Relaxed structures: CoNi4Cu5

In CoNi4Cu5, every Cu atom was replaced by Pd or Ag. Each began in the structure of CoNi4Cu5, and the atoms and the lattice relaxed within its symmetry.

CoNi4Pd5 (P-6m2), held on the lattice of CoNi4Cu5, spin-polarized, relaxed in PBEsol (VASP):
{"group": "P-6m2", "cell": {"a": 2.461, "c": 20.522}, "sites": [["Co", "1f", "2/3", "1/3", 0.5], ["Ni", "2i", "2/3", "1/3", 0.1001], ["Ni", "2i", "2/3", "1/3", 0.3004], ["Pd", "1a", 0, 0, 0], ["Pd", "2g", 0, 0, 0.2003], ["Pd", "2g", 0, 0, 0.4006]]}
